Relaxed structures: Cs3RbPd2Te4

In Cs3RbPd2Te4, a fraction x of the Te atoms was replaced by Se. Every composition used one cell of 10 atoms with 4 of these sites, and the atoms and the lattice relaxed.

Cs3RbPd2Te4 (C2), relaxed in vdW-DF3-opt2 (Quantum ESPRESSO):
{"group": "C2", "cell": {"a": 9.188, "b": 11.013, "c": 8.194, "beta": 116.55}, "sites": [["Cs", "2a", 0, 0.2987, 0], ["Cs", "2b", 0, 0.3063, 0.5], ["Cs", "2b", 0, 0.6991, 0.5], ["Pd", "4c", 0.0043, 0.9997, 0.2523], ["Rb", "2a", 0, 0.6986, 0], ["Te", "4c", 0.2112, 0.9947, 0.1015], ["Te", "4c", 0.2124, 0.0042, 0.6108]]}

Cs3RbPd2Te3Se (P1), relaxed in PBEsol (our DFT code):
10
Lattice="1.9969 4.0149 -5.4379 -2.0085 -4.0159 -5.4429 -7.9992 -0.0058 -0.0085" pbc="T T T"
Cs -4.064 -0.033 -7.617
Rb -7.967 -0.061 -7.546
Se -6.028 -2.376 -5.484
Te -1.975 2.296 -5.476
Pd -7.963 -3.986 -5.448
Pd -4.056 -3.939 -5.447
Te -1.991 -2.29 -5.411
Te -6.026 2.412 -5.391
Cs -7.94 -0.073 -3.335
Cs -4.048 -0.019 -3.306

Cs3RbPd2Te3Se (P1), relaxed in vdW-DF3-opt2 (Quantum ESPRESSO):
10
Lattice="2.0859 4.0495 -5.4656 -1.9557 -4.0503 -5.4188 -8.0727 -0.0052 0.0947" pbc="T T T"
Cs -4.056 -0.03 -7.586
Rb -7.979 -0.06 -7.455
Te -1.921 2.284 -5.456
Pd -7.961 -4.019 -5.351
Pd -4.027 -3.968 -5.392
Se -6.016 -2.372 -5.417
Te -1.937 -2.283 -5.383
Te -6.015 2.408 -5.309
Cs -7.915 -0.073 -3.211
Cs -3.999 -0.023 -3.247

Cs3RbPd2Te2Se2 (P1), relaxed in PBEsol (our DFT code):
10
Lattice="1.9684 3.9452 -5.3417 -2.0001 -3.9855 -5.3835 -7.889 -0.0235 -0.0233" pbc="T T T"
Rb -7.866 -0.11 -7.516
Cs -4.082 -0.007 -7.476
Pd -3.964 -3.961 -5.387
Se -5.959 -2.448 -5.426
Te -1.924 2.193 -5.4
Pd -3.938 3.904 -5.351
Te -1.97 -2.248 -5.332
Se -5.935 2.386 -5.308
Cs -7.805 -0.075 -3.257
Cs -4.05 0.024 -3.311

Cs3RbPd2Te2Se2 (P1), relaxed in vdW-DF3-opt2 (Quantum ESPRESSO):
10
Lattice="2.0079 3.9778 -5.3537 -1.9936 -4.0154 -5.3763 -7.9593 -0.0215 0.0104" pbc="T T T"
Rb -7.901 -0.101 -7.489
Cs -4.11 -0.006 -7.48
Pd -3.977 -3.989 -5.371
Se -5.991 -2.442 -5.408
Te -1.918 2.182 -5.402
Te -1.961 -2.236 -5.323
Se -5.972 2.387 -5.282
Pd -3.952 3.935 -5.338
Cs -4.064 0.024 -3.287
Cs -7.838 -0.071 -3.208

Cs3RbPd2TeSe3 (P1), relaxed in PBEsol (our DFT code) (doubtful: two programs disagree under PBEsol):
10
Lattice="1.9473 3.9068 -5.3114 -1.9433 -3.8758 -5.2867 -7.7713 -0.0048 0.0031" pbc="T T T"
Cs -3.832 -0.046 -7.397
Rb -0.027 -0.018 -7.314
Pd -7.729 -3.833 -5.287
Pd -3.928 -3.796 -5.286
Se -1.925 -2.292 -5.254
Se -5.851 -2.186 -5.333
Te -5.84 2.272 -5.251
Se -1.921 2.357 -5.338
Cs -0.053 -0.037 -3.261
Cs -3.849 -0.068 -3.232

Cs3RbPd2TeSe3 (P1), relaxed in vdW-DF3-opt2 (Quantum ESPRESSO):
10
Lattice="1.9567 3.939 -5.3143 -1.9653 -3.908 -5.2944 -7.8347 -0.0045 -0.0061" pbc="T T T"
Cs -3.863 -0.044 -7.422
Rb -0.038 -0.013 -7.333
Se -5.908 -2.184 -5.352
Se -1.941 2.354 -5.35
Pd -7.795 -3.866 -5.301
Pd -3.969 -3.825 -5.296
Se -1.944 -2.292 -5.258
Te -5.897 2.262 -5.258
Cs -3.884 -0.066 -3.233
Cs -0.064 -0.036 -3.245

Cs3RbPd2Se4 (C2), relaxed in PBEsol (our DFT code):
{"group": "C2", "cell": {"a": 8.557, "b": 10.439, "c": 7.655, "beta": 116.64}, "sites": [["Cs", "2a", 0, 0.3047, 0], ["Cs", "2b", 0, 0.3102, 0.5], ["Cs", "2b", 0, 0.6941, 0.5], ["Pd", "4c", 0.0032, 0.9998, 0.2516], ["Rb", "2a", 0, 0.6938, 0], ["Se", "4c", 0.2067, 0.9949, 0.1001], ["Se", "4c", 0.2077, 0.0038, 0.6076]]}

Cs3RbPd2Se4 (C2), relaxed in vdW-DF3-opt2 (Quantum ESPRESSO):
{"group": "C2", "cell": {"a": 8.624, "b": 10.457, "c": 7.711, "beta": 116.63}, "sites": [["Cs", "2a", 0, 0.3032, 0], ["Cs", "2b", 0, 0.3095, 0.5], ["Cs", "2b", 0, 0.6956, 0.5], ["Pd", "4c", 0.0034, 0.9997, 0.2517], ["Rb", "2a", 0, 0.6944, 0], ["Se", "4c", 0.2092, 0.9946, 0.101], ["Se", "4c", 0.2105, 0.0044, 0.6094]]}
